TiCoGa2 (Cmcm)

TiCoGa2 was modelled from ZrCoGa2 (Cmcm) by replacing Zr by Ti.

Our DFT code relaxed the cell in r2SCAN, with our DFT code's soft PAW datasets, plane waves to 500 eV, Gaussian smearing of 0.1 eV. A copy was also relaxed with PBEsol (our DFT code), the machine-learned potential PET-OMat-S and vdW-DF2 (VASP).

Computing times, on virtual CPUs of a shared AMD EPYC server
Method | k-points | One run
r2SCAN (our DFT code) | 10×10×6 | 92 s on 1 CPU
PBEsol (our DFT code) | 10×10×6 | 63 s on 1 CPU
vdW-DF2 (VASP) | 10×10×6 | not given
r2SCAN (our DFT code, second run) | 10×10×6 | 47 s on 1 CPU
PET-OMat-S | n/a | under 1 s on 1 CPU
One run is the wall time to compute the 8-atom cell from scratch, at fixed geometry with those k-points, plus any analysis of its bands, orbitals and charges, which differs between methods.

The properties listed below are for a state with no moment on Co. vdW-DF2 is the second nonlocal van der Waals functional, made for molecules. The density of states is a broadened average over interpolated bands, and can be 20% or more from the value at the Fermi level itself.

The crystal is orthorhombic (Cmcm). Its primitive cell in extended XYZ format, in Å:
8
Lattice="1.9831 -4.5527 0 1.9831 4.5527 0 0 0 6.173" pbc="T T T"
Co 1.983 2.776 1.543
Co 1.983 -2.776 4.63
Ga 1.983 -1.25 0.274
Ga 1.983 1.25 5.899
Ga 1.983 1.25 3.36
Ga 1.983 -1.25 2.813
Ti 1.983 -3.889 1.543
Ti 1.983 3.889 4.63

At 0 K, PBEsol finds no imaginary vibration at the zone centre.

Property | r2SCAN | PBEsol | PET-OMat-S | vdW-DF2
Formation energy (eV/atom) | −0.386 | −0.459 | −0.385 | −0.212
Volume per atom (Å³) | 13.93 | 13.76 | 14.39 | 15.35
Bulk modulus (GPa) | 151 | 152 | 130 | n/a
Density of states at E_F (states/eV per atom) | 0.51 | 0.55 | n/a | 0.64
Shear modulus (GPa) | 66 | 63 | 44 | n/a
Debye temperature from elasticity (K) | 414 | 406 | 342 | n/a
Highest phonon at Γ (cm⁻¹) | n/a | 304 | 279 | n/a

It has no band gap in r2SCAN, and the states at the Fermi level are mainly Ti d and Co d.